Relaxed structures: In5Ga2Sb7

The amount of Cd in In5Ga2Sb7 was varied, by putting it in place of one In atom (site 2 of 3) in cells of 28 and 14 atoms. In each cell the atoms and the lattice relaxed.

In5Ga2Sb7 (F222), relaxed in PBEsol:
{"group": "F222", "cell": {"a": 3.131, "b": 8.075, "c": 56.745}, "sites": [["Ga", "8g", 0, 0, 0.2831], ["In", "4a", 0, 0, 0], ["In", "8g", 0, 0, 0.1469], ["In", "8g", 0, 0, 0.4266], ["Sb", "4d", 0.25, 0.25, 0.75], ["Sb", "8h", 0.25, 0.25, 0.0367], ["Sb", "8h", 0.25, 0.25, 0.1843], ["Sb", "8h", 0.25, 0.25, 0.61]]}

Cd substituting for In (site 2 of 3) in In5Ga2Sb7 (F222), 10% Cd, relaxed in r2SCAN (doubtful: the cells may differ in a second way, such as a distortion that only some of them made, so their differences needn't come from the stated change):
28
Lattice="-1.6449 -4.0301 -0.0729 -4.8542 3.9981 0.1089 1.7823 -0.5693 -28.3045" pbc="T T T"
Sb 1.543 -0.701 -28.211
Ga -0.931 -2.618 -26.4
Ga -2.125 1.367 -26.321
Sb 0.103 -0.693 -24.474
Sb -3.278 -0.551 -24.546
In -2.15 -2.549 -22.54
In -3.714 1.335 -22.22
Sb -1.549 -0.539 -20.367
Sb -5.024 -0.549 -20.249
Cd -0.458 -2.423 -18.284
In -1.98 1.552 -18.25
Sb -3.417 -0.296 -16.251
Sb 0.004 -0.353 -16.221
In -2.119 -2.213 -14.287
In -3.695 1.71 -14.044
Sb -5.009 -0.172 -12.061
Sb -1.65 -0.152 -12.129
In -0.641 -2.1 -10.049
In -2.204 1.895 -9.995
Sb -3.362 -0.042 -7.968
Sb -0.017 -0.053 -7.947
In -2.36 -2.021 -5.958
In -3.939 1.917 -5.74
Sb -1.583 -0.032 -3.812
Sb -5.019 -0.055 -3.661
Ga -3.903 -2.035 -1.965
Ga -1.071 -2.096 -1.849
Sb -3.257 0.044 -0.06

Cd substituting for In (site 2 of 3) in In5Ga2Sb7 (F222), 10% Cd, relaxed in PBEsol (doubtful: the cells may differ in a second way, such as a distortion that only some of them made, so their differences needn't come from the stated change):
28
Lattice="-1.5744 -4.0132 -0.034 -4.7085 4.0075 0.0087 1.4564 -0.1921 -28.301" pbc="T T T"
Sb 1.422 -0.205 -28.286
Ga -0.897 -2.203 -26.42
Ga -2.421 1.809 -26.4
Sb -3.305 -0.175 -24.569
Sb -0.155 -0.197 -24.545
In -2.432 -2.189 -22.47
In -3.98 1.828 -22.407
Sb -1.712 -0.194 -20.358
Sb -4.947 -0.132 -20.337
Cd -0.782 -2.11 -18.303
In -2.343 1.875 -18.323
Sb -0.067 -0.107 -16.292
Sb -3.28 -0.105 -16.242
In -2.336 -2.117 -14.232
In -3.923 1.946 -14.179
Sb -4.765 -0.079 -12.122
Sb -1.683 -0.071 -12.131
In -0.768 -2.049 -10.055
In -2.329 1.941 -10.01
Sb -3.22 -0.044 -7.948
Sb -0.06 -0.036 -7.945
In -2.331 -2.035 -5.878
In -3.894 1.978 -5.854
Sb -4.751 -0.026 -3.742
Sb -1.609 -0.022 -3.733
Ga -0.768 -2.019 -1.888
Ga -2.335 1.985 -1.871
Sb -3.185 -0.011 -0.012

Cd substituting for In (site 2 of 3) in In5Ga2Sb7 (F222), 20% Cd, relaxed in r2SCAN:
14
Lattice="3.1681 -0.0012 0 -1.5825 -4.0558 0 -1.5841 0.0006 -28.4929" pbc="T T T"
Sb 1.584 -0.001 -28.475
Ga -0.791 -2.028 -26.565
Sb 0 0 -24.695
In 0.793 -2.029 -22.548
Sb 1.584 -0.001 -20.457
Cd -0.791 -2.028 -18.429
Sb 0 0 -16.383
In 0.793 -2.029 -14.315
Sb 1.584 -0.001 -12.202
In -0.791 -2.028 -10.101
Sb 0 0 -8.012
In 0.793 -2.029 -5.884
Sb 1.584 -0.001 -3.747
Ga -0.791 -2.028 -1.884

Cd substituting for In (site 2 of 3) in In5Ga2Sb7 (F222), 20% Cd, relaxed in PBEsol:
14
Lattice="3.1191 -0.0013 0 -1.5579 -4.0254 0 -1.5596 0.0007 -28.2714" pbc="T T T"
Sb 1.56 -0.001 -28.251
Ga -0.779 -2.013 -26.359
Sb 0 0 -24.505
In 0.781 -2.013 -22.371
Sb 1.56 -0.001 -20.284
Cd -0.779 -2.013 -18.288
Sb 0 0 -16.277
In 0.781 -2.013 -14.211
Sb 1.56 -0.001 -12.111
In -0.779 -2.013 -10.025
Sb 0 0 -7.944
In 0.781 -2.013 -5.835
Sb 1.56 -0.001 -3.712
Ga -0.779 -2.013 -1.862
